Relaxed structures: MoW3NiSi7

In MoW3NiSi7, every Mo atom was replaced by V, Nb or Ta. Each began in the structure of MoW3NiSi7, and the atoms and the lattice relaxed within its symmetry.

MoW3NiSi7 (Pmm2), relaxed in PBEsol (VASP):
{"group": "Pmm2", "cell": {"a": 3.239, "b": 8.414, "c": 6.599}, "sites": [["Mo", "1a", 0, 0, 0.7726], ["Ni", "1c", 0.5, 0, 0.4928], ["Si", "1a", 0, 0, 0.248], ["Si", "1b", 0, 0.5, 0.2043], ["Si", "1b", 0, 0.5, 0.7935], ["Si", "2h", 0.5, 0.2389, 0.2964], ["Si", "2h", 0.5, 0.2476, 0.701], ["W", "1d", 0.5, 0.5, 0.4919], ["W", "2g", 0, 0.2365, 0.0012]]}
